Magnetic moments of Ca3CoO4F (I4/mcm)

The starting structure is that of Sr3GaO4F (I4/mcm), with Ga replaced by Co, and Sr replaced by Ca.

Method
VASP relaxed the atoms and the lattice in PBE+U, with PBE PAW potentials (O, F, Ca_pv, Co), a 520 eV cutoff, Gaussian smearing of 0.05 eV, U = 3.32 eV on Co d and 5×5×5 k-points along the computed cell's own vectors. r2SCAN was run once at that geometry, with no U, from the same starting spins. The spins are collinear and spin–orbit coupling is left out, so no moment has an orbital part. An atom's moment is the part within a sphere round it, so the atoms' moments needn't add up to the cell's. In a test, such moments on V to Ni lay typically 0.2 to 0.4 μB from measured ordered moments. In a test, a search of spin orders like the one below ended with antiparallel spins for three in four known antiferromagnets, and with parallel ones for seven in eight ferromagnets.

Computing times, on virtual CPUs of a shared Intel Xeon server
Method | k-points | Work | Runs | Total CPU time
PBE+U (VASP) | 5×5×5 | 1 cell of 18 atoms, relaxed | 28 | 40 h
r2SCAN (VASP) | 5×5×5 | 1 cell of 18 atoms, fixed geometry | 1 | 75 min
A total includes any relaxation, mostly from another method's geometry, and further runs for band edges, spin states, other properties or references, whose cells and meshes can differ.

A machine-learned potential finds that the relaxed structure, once disturbed, distorts and gains about 9 meV per atom or more. The PBE+U formation energy is against the pure elements, each relaxed by the same method but with no U on Co. It includes the fitted corrections of Wang et al. (2021) that the Materials Project uses: −0.687 eV for each O, −0.462 eV for each F and −1.638 eV for each Co. In a test on known compounds, such values lay typically 0.05 eV per atom from measured enthalpies, and over 0.18 in one case of ten. It doesn't show whether the crystal is stable against other compounds.

Structure
The crystal is tetragonal (I4/mcm). Its 18-atom cell in extended XYZ format, in Å:
18
Lattice="-3.2106 3.2106 5.5639 3.2106 -3.2106 5.5639 3.2106 3.2106 -5.5639" pbc="T T T"
O 2.231 -0.979 7.114
O 2.231 -0.979 4.014
O 0.979 4.19 -1.55
O 2.231 0.979 -1.55
O 0.979 2.231 4.014
O 0.979 2.231 7.114
O 2.231 0.979 1.55
O 0.979 4.19 1.55
F 0 0 5.564
F 0 0 0
Ca -1.066 2.144 5.564
Ca 1.066 2.144 0
Ca 2.144 1.066 5.564
Ca 4.277 1.066 0
Ca 0 0 2.782
Ca 0 0 8.346
Co 0 3.211 2.782
Co 3.211 0 2.782

Spin moments in μB, in the same order of atoms:
PBE+U: 0.19 −0.19 −0.19 0.19 0.19 −0.19 −0.19 0.19 0.00 0.00 0.00 0.00 0.00 0.00 0.00 0.00 2.96 −2.96
r2SCAN: 0.21 −0.21 −0.21 0.21 0.21 −0.21 −0.21 0.21 0.00 0.00 0.00 0.00 0.00 0.00 0.00 0.00 2.90 −2.90

Results
Property | Method and value
Net spin moment of the 18-atom cell | PBE+U gives 0.00 μB, r2SCAN gives 0.00 μB
Formation energy | PBE+U gives −2.868 eV/atom
Volume | PBE+U gives 12.75 Å³ per atom

In PBE+U the state given has antiparallel spins that cancel, and a gap at the computed k-points. Its spins started with sizes of 4 μB on Co. The crystal was first relaxed from a start with parallel spins, and one other pattern of signs was then tried at that geometry. That lay 211 meV per atom of Co below the first state, so it was relaxed in its turn and is the one given. The first had parallel spins, with a net moment of 8.00 μB for this cell. An order that wasn't tried may lie lower. The same was done from low starting moments on Co, which ended 34 meV per atom higher, with up to 1.8 μB on Co. The relaxation kept the symmetry of the atoms and their starting spins. Any distortions of under 0.02 Å were then averaged out.